Relaxed structures: NaScAg2Cl6

In NaScAg2Cl6, a fraction x of the Ag atoms was replaced by Cu. Every composition used one cell of 10 atoms with 2 of these sites, and the atoms and the lattice relaxed.

NaScAg2Cl6 (R3), relaxed in r2SCAN+rVV10 (our DFT code):
{"group": "R3", "cell": {"a": 6.728, "c": 17.847}, "sites": [["Ag", "3a", 0, 0, 0.2898], ["Ag", "3a", 0, 0, 0.7967], ["Cl", "9b", 0.0119, 0.3722, 0.2388], ["Cl", "9b", 0.0443, 0.68, 0.0774], ["Na", "3a", 0, 0, 0.9997], ["Sc", "3a", 0, 0, 0.4953]]}

NaScAg2Cl6 (R3), relaxed in HSEsol+SOC (our DFT code):
{"group": "R3", "cell": {"a": 6.709, "c": 17.977}, "sites": [["Ag", "3a", 0, 0, 0.2911], ["Ag", "3a", 0, 0, 0.7989], ["Cl", "9b", 0.0132, 0.3698, 0.2372], ["Cl", "9b", 0.0436, 0.6731, 0.0775], ["Na", "3a", 0, 0, 0.0009], ["Sc", "3a", 0, 0, 0.4951]]}

NaScAg2Cl6 (R3), relaxed in AM05 (SIESTA):
{"group": "R3", "cell": {"a": 6.736, "c": 17.907}, "sites": [["Ag", "3a", 0, 0, 0.1952], ["Ag", "3a", 0, 0, 0.7075], ["Cl", "9b", 0.035, 0.3468, 0.0971], ["Cl", "9b", 0.0444, 0.6715, 0.258], ["Na", "3a", 0, 0, 0.9959], ["Sc", "3a", 0, 0, 0.5058]]}

NaScCuAgCl6 (R3), relaxed in PBEsol (our DFT code):
{"group": "R3", "cell": {"a": 6.574, "c": 18.113}, "sites": [["Ag", "3a", 0, 0, 0.3004], ["Cl", "9b", 0.014, 0.3621, 0.2416], ["Cl", "9b", 0.0174, 0.7054, 0.4156], ["Cu", "3a", 0, 0, 0.7533], ["Na", "3a", 0, 0, 0.0012], ["Sc", "3a", 0, 0, 0.5034]]}

NaScCuAgCl6 (R3), relaxed in r2SCAN (our DFT code):
{"group": "R3", "cell": {"a": 6.626, "c": 18.279}, "sites": [["Ag", "3a", 0, 0, 0.7018], ["Cl", "9b", 0.0342, 0.3461, 0.0915], ["Cl", "9b", 0.0347, 0.6792, 0.2506], ["Cu", "3a", 0, 0, 0.2459], ["Na", "3a", 0, 0, 0.9986], ["Sc", "3a", 0, 0, 0.4972]]}

NaScCuAgCl6 (R3), relaxed in BEEF-vdW (VASP):
{"group": "R3", "cell": {"a": 6.754, "c": 18.723}, "sites": [["Ag", "3a", 0, 0, 0.7094], ["Cl", "9b", 0.0343, 0.6766, 0.2491], ["Cl", "9b", 0.0422, 0.3494, 0.0911], ["Cu", "3a", 0, 0, 0.2452], ["Na", "3a", 0, 0, 0.9972], ["Sc", "3a", 0, 0, 0.4974]]}

NaScCuAgCl6 (R3), relaxed in r2SCAN+rVV10 (our DFT code):
{"group": "R3", "cell": {"a": 6.582, "c": 18.051}, "sites": [["Ag", "3a", 0, 0, 0.7019], ["Cl", "9b", 0.031, 0.6759, 0.2508], ["Cl", "9b", 0.0337, 0.3431, 0.0912], ["Cu", "3a", 0, 0, 0.2462], ["Na", "3a", 0, 0, 0.9983], ["Sc", "3a", 0, 0, 0.4973]]}

NaScCuAgCl6 (R3), relaxed in HSEsol+SOC (our DFT code):
{"group": "R3", "cell": {"a": 6.594, "c": 18.088}, "sites": [["Ag", "3a", 0, 0, 0.7036], ["Cl", "9b", 0.0342, 0.3471, 0.0915], ["Cl", "9b", 0.0385, 0.6803, 0.2509], ["Cu", "3a", 0, 0, 0.2442], ["Na", "3a", 0, 0, 0.9978], ["Sc", "3a", 0, 0, 0.4973]]}

NaScCuAgCl6 (R3), relaxed in AM05 (SIESTA):
{"group": "R3", "cell": {"a": 6.622, "c": 18.011}, "sites": [["Ag", "3a", 0, 0, 0.3005], ["Cl", "9b", 0.012, 0.3631, 0.2407], ["Cl", "9b", 0.0176, 0.7089, 0.415], ["Cu", "3a", 0, 0, 0.7541], ["Na", "3a", 0, 0, 0.0039], ["Sc", "3a", 0, 0, 0.5046]]}

NaScCu2Cl6 (R-3), relaxed in PBEsol (our DFT code):
{"group": "R-3", "cell": {"a": 6.449, "c": 18.712}, "sites": [["Cl", "18f", 0.0047, 0.3146, 0.922], ["Cu", "6c", 0, 0, 0.2603], ["Na", "3b", 0, 0, 0.5], ["Sc", "3a", 0, 0, 0]]}

NaScCu2Cl6 (R-3), relaxed in r2SCAN (our DFT code):
{"group": "R-3", "cell": {"a": 6.512, "c": 18.583}, "sites": [["Cl", "18f", 0.003, 0.3138, 0.9212], ["Cu", "6c", 0, 0, 0.2585], ["Na", "3b", 0, 0, 0.5], ["Sc", "3a", 0, 0, 0]]}

NaScCu2Cl6 (R-3), relaxed in BEEF-vdW (VASP):
{"group": "R-3", "cell": {"a": 6.619, "c": 19.195}, "sites": [["Cl", "18f", 0.0021, 0.6914, 0.4222], ["Cu", "6c", 0, 0, 0.2406], ["Na", "3a", 0, 0, 0], ["Sc", "3b", 0, 0, 0.5]]}

NaScCu2Cl6 (R-3), relaxed in HSEsol+SOC (our DFT code):
{"group": "R-3", "cell": {"a": 6.469, "c": 18.625}, "sites": [["Cl", "18f", 0.0013, 0.3118, 0.9223], ["Cu", "6c", 0, 0, 0.2617], ["Na", "3b", 0, 0, 0.5], ["Sc", "3a", 0, 0, 0]]}

NaScCu2Cl6 (R-3), relaxed in AM05 (SIESTA):
{"group": "R-3", "cell": {"a": 6.503, "c": 18.471}, "sites": [["Cl", "18f", 0.0045, 0.6919, 0.4215], ["Cu", "6c", 0, 0, 0.238], ["Na", "3a", 0, 0, 0], ["Sc", "3b", 0, 0, 0.5]]}
